VSn2PtS7Te (Cm)

VSn2PtS7Te was built from Sn3PtS7Te (R3m; itself made from SnS2 by substitution) by replacing 33.3% of the Sn by V in an ordered pattern.

We optimised the atoms and lattice with plane-wave r2SCAN in VASP, keeping the symmetry. We then ran PBEsol+SOC (VASP) on the result. For comparison we relaxed it with PBEsol (VASP).

Computing times, on virtual CPUs of a shared Intel Xeon server
Method | k-points | One run
r2SCAN (VASP) | 5×5×5 | not given
r2SCAN (GPAW) | 5×5×5 | 11 min on 8 CPUs
PBEsol (VASP) | 5×5×5 | not given
PBEsol+SOC (VASP) | 5×5×5 | not given
LAK (VASP) | 5×5×5 | not given
rMGGAC (VASP) | 5×5×5 | not given
HSE03 (VASP) | 3×3×3 | not given
HSE06 (VASP) | 3×3×3 | not given
PBEsol+DMFT (w2dynamics) | 6×6×6 | not given
One run is the wall time to compute the 12-atom cell from scratch, at fixed geometry with those k-points, plus any analysis of its bands, orbitals and charges, which differs between methods. DMFT's k-points and times are for primitive cells, which can have fewer atoms, and one run covers its bands and all the iterations of its loop.

r2SCAN tends to overstate a metal's moments. The formation energy's elemental references include the S8 molecule. The density of states is a broadened average over interpolated bands, and can be 20% or more from the value at the Fermi level itself. The spins were started parallel, and another order may lie lower.

The crystal is monoclinic (Cm). Its primitive cell in extended XYZ format, in Å:
12
Lattice="5.5529 2.022 3.5022 5.7397 -4.4864 -0.0397 5.7397 2.2088 -3.9052" pbc="T T T"
S 7.75 -1.086 -1.881
S 7.846 1.932 -0.201
S 10.665 -0.105 -0.182
S 7.846 -1.14 1.573
S 5.093 0.907 1.57
S 5.003 -1.958 -0.172
S 5.003 0.83 -1.781
V 9.094 0.844 1.461
Sn 9.311 -2.258 -0.222
Sn 9.311 0.936 -2.066
Te 1.79 -0.111 -0.193
Pt 6.45 -0.07 -0.121

Method | Formation energy (eV/atom) | Spin moment per atom (μB) | Volume per atom (Å³) | Density of states within 0.4 eV of E_F (states/eV per atom)
r2SCAN | −0.501 | 0.13 | 23.10 | 0.35
PBEsol | −0.426 | 0.11 | 22.62 | 0.43
PBEsol+SOC | n/a | 0.12 | n/a | 0.42

It has no band gap in r2SCAN, and the states at the Fermi level are mainly V d and S p. Dynamical mean-field theory (PBEsol+DMFT in w2dynamics; U = 4.9 eV and J = 0.64 eV on V d; a static U of 3 eV on S p and 2 eV on Te p) describes the paramagnet at 600 K. Such results depend on U and J, and some true Mott insulators stay metals. The paramagnet is a metal whose quasiparticles are damped, so its mass enhancement is rough. It has a mass enhancement of 3.1 and unscreened d moments of up to 1.8 μB.

At 0 K, the machine-learned potential SevenNet-0 finds no imaginary vibration in a supercell of 24 atoms. Its r2SCAN energy of mixing from Sn3PtS7Te and V3PtS7Te in the R3m structure is +38 meV/atom.